Relaxed structures: TaNb2MoS8

In TaNb2MoS8, one Nb atom in 4 (site 2 of 2) was replaced by Fe or Sb. All runs used one cell of 24 atoms, in which the atoms and the lattice relaxed.

TaNb2MoS8 (P1), relaxed in rVV10:
24
Lattice="0.001 6.6706 -0.0014 1.1713 3.3367 -5.6673 -12.6232 -1.6695 0.3456" pbc="T T T"
Nb -2.041 5.004 -5.306
Nb -2.04 8.34 -5.306
S -3.798 3.336 -4.719
S -3.798 6.672 -4.72
S -10.166 3.334 -4.105
S -0.662 3.336 -4.069
S -10.166 6.669 -4.106
S -0.661 6.672 -4.069
S -7.097 3.334 -3.469
S -7.097 6.669 -3.47
Nb -8.829 1.666 -2.837
Nb -8.828 5.002 -2.837
Ta -2.611 3.336 -2.542
Ta -2.611 6.671 -2.542
S -4.348 1.669 -1.879
S -4.347 5.004 -1.879
S -10.735 1.666 -1.209
S -1.279 1.668 -1.245
S -10.735 5.001 -1.21
S -1.278 5.004 -1.246
S -7.721 1.666 -0.588
S -7.721 5.001 -0.588
Mo -9.421 -0.002 0.033
Mo -9.42 3.334 0.032

TaNb2MoS8 (P1), relaxed in r2SCAN+rVV10:
24
Lattice="0.0007 6.5958 -0.0018 1.1584 3.2996 -5.6051 -12.6154 -1.6503 0.3151" pbc="T T T"
Nb -2.053 4.949 -5.245
Nb -2.053 8.247 -5.246
S -3.79 3.3 -4.676
S -3.789 6.598 -4.677
S -10.15 3.296 -4.081
S -10.15 6.594 -4.082
S -0.685 3.3 -4.033
S -0.685 6.598 -4.034
S -7.121 3.296 -3.453
S -7.12 6.594 -3.454
Nb -8.829 1.647 -2.829
Nb -8.829 4.945 -2.83
Ta -2.613 3.3 -2.533
Ta -2.612 6.598 -2.534
S -4.323 1.651 -1.861
S -4.323 4.949 -1.862
S -10.71 1.647 -1.212
S -1.307 1.651 -1.238
S -10.71 4.945 -1.213
S -1.307 4.949 -1.239
S -7.742 1.647 -0.6
S -7.742 4.945 -0.601
Mo -9.417 -0.002 0.016
Mo -9.416 3.296 0.015

Fe substituting for Nb (site 2 of 2) in TaNb2MoS8 (P1), 1 in 4, spin-polarized, relaxed in rVV10:
24
Lattice="0.0005 6.5831 0.0002 1.1625 3.2914 -5.6296 -12.5637 -1.6465 0.3362" pbc="T T T"
Nb -2.033 4.938 -5.269
Nb -2.044 8.235 -5.27
S -3.81 3.298 -4.685
S -3.801 6.581 -4.68
S -10.077 3.201 -4.033
S -0.651 3.291 -4.033
S -0.643 6.588 -4.037
S -10.077 6.668 -4.032
S -7.125 3.201 -3.422
S -7.125 6.667 -3.422
Fe -8.79 1.642 -2.813
Nb -8.791 4.934 -2.811
Ta -2.604 3.294 -2.522
Ta -2.594 6.587 -2.518
S -4.34 1.646 -1.863
S -4.349 4.942 -1.869
S -10.607 1.643 -1.299
S -1.253 1.653 -1.225
S -10.725 4.934 -1.217
S -1.26 4.935 -1.223
S -7.721 1.643 -0.704
S -7.644 4.933 -0.583
Mo -9.372 -0.01 0.006
Mo -9.372 3.295 0.006

Sb substituting for Nb (site 2 of 2) in TaNb2MoS8 (P1), 1 in 4, relaxed in rVV10:
24
Lattice="0.0013 6.7536 -0.0002 1.1947 3.3772 -5.7747 -12.6055 -1.6915 0.4073" pbc="T T T"
Nb -2.012 5.072 -5.386
Nb -2.005 8.438 -5.391
S -3.751 3.376 -4.78
S -3.758 6.758 -4.782
S -10.166 3.475 -4.208
S -10.165 6.648 -4.208
S -0.653 3.378 -4.132
S -0.654 6.755 -4.129
S -7.012 3.476 -3.554
S -7.011 6.646 -3.553
Sb -8.801 1.686 -2.852
Nb -8.795 5.061 -2.889
Ta -2.599 3.382 -2.576
Ta -2.603 6.751 -2.581
S -4.326 1.69 -1.888
S -4.324 5.067 -1.884
S -1.291 1.688 -1.265
S -1.284 5.068 -1.264
S -10.693 5.061 -1.172
S -10.773 1.684 -1.08
S -7.729 5.06 -0.562
S -7.694 1.683 -0.445
Mo -9.409 0.04 0.087
Mo -9.409 3.328 0.087

Sb substituting for Nb (site 2 of 2) in TaNb2MoS8 (P1), 1 in 4, relaxed in r2SCAN+rVV10:
24
Lattice="0.0031 6.6636 0.0015 1.1821 3.3311 -5.6998 -12.6133 -1.6723 0.3707" pbc="T T T"
Nb -2.025 5.054 -5.327
Nb -2.021 8.273 -5.326
S -3.719 3.332 -4.729
S -3.78 6.665 -4.727
S -10.156 3.409 -4.166
S -10.154 6.573 -4.165
S -0.709 3.331 -4.101
S -0.655 6.662 -4.073
S -7.055 3.41 -3.522
S -7.055 6.57 -3.52
Nb -8.808 4.991 -2.869
Sb -8.816 1.661 -2.832
Ta -2.599 6.662 -2.587
Ta -2.609 3.332 -2.529
S -4.307 1.657 -1.875
S -4.303 5.009 -1.872
S -1.313 1.655 -1.259
S -1.311 5.008 -1.257
S -10.682 4.991 -1.175
S -10.75 1.66 -1.101
S -7.756 4.991 -0.572
S -7.727 1.657 -0.477
Mo -9.416 0.034 0.064
Mo -9.414 3.284 0.065
